Computed properties of Ba2SrInC (P4/mmm)

This crystal was modelled from Ba2SrInO (P4/mmm) by replacing O by C.

How was it computed?
r2SCAN: meta-GGA DFT (our DFT code), gave the structure
PBEsol: plane-wave DFT (our DFT code), relaxed for itself

Computing times, on virtual CPUs of a shared AMD EPYC server
Method | k-points | One run
r2SCAN (our DFT code) | 7×7×8 | 55 s on 1 CPU
PBEsol (our DFT code) | 7×7×8 | 28 s on 1 CPU
MS2 (VASP) | 7×7×8 | not given
MS-PBEl (VASP) | 7×7×8 | not given
HSE06 (our DFT code) | 6×6×7 | 54 s on 4 CPUs
One run is the wall time to compute the 5-atom cell from scratch, at fixed geometry with those k-points, plus any analysis of its bands, orbitals and charges, which differs between methods.

The formation energy's elemental references include diamond-cubic C. The plasma energy is the unscreened one, from the bands' slopes on the Fermi surface, which was sampled on a fine grid of its own, and not on the k-mesh. It is not the plasmon's energy, which is shifted by transitions between bands. Among metals that have been measured, Drude fits to optical data mostly come within 10% of such values for simple and noble metals. They are up to about 40% lower for transition metals and their compounds, and lower still for strongly correlated ones. The mean over directions is a root mean square. The product ρλ of resistivity and mean free path follows from the Fermi surface alone, which was sampled on a fine grid of its own, and not on the k-mesh. It assumes one mean free path λ for all electrons, and gives neither ρ nor λ by itself. The smaller it is, the less resistivity a thin film's or wire's surfaces add. As a guide to real films it is rough: among metals that have been measured, fits to resistivity against thickness match it for some, and are larger for most, at times tenfold. The mean over directions is a harmonic one.

Where are the atoms?
{"space_group": "P4/mmm (No. 123)", "abc_angstrom": [5.545, 5.545, 5.654], "angles": [90, 90, 90], "sites": [["C", "1b", 0, 0, 0.5], ["Sr", "1a", 0, 0, 0], ["In", "1c", 0.5, 0.5, 0], ["Ba", "2e", 0, 0.5, 0.5]]}

What does the calculation predict?
Formation energy (eV/atom): r2SCAN gives 0.117, PBEsol gives 0.209
Volume per atom (Å³): r2SCAN gives 34.77, PBEsol gives 32.91
Drude plasma energy (mean over directions), in eV: r2SCAN gives 3.88, PBEsol gives 4.10
Resistivity times mean free path, ρλ (mean over directions), in 10⁻¹⁶ Ω m²: r2SCAN gives 12.4, PBEsol gives 12.1

It has no band gap in r2SCAN. It has none in HSE06 either.

What is known of its stability?
At 0 K, PBEsol finds it unstable against strain. In r2SCAN it is unstable against its elements.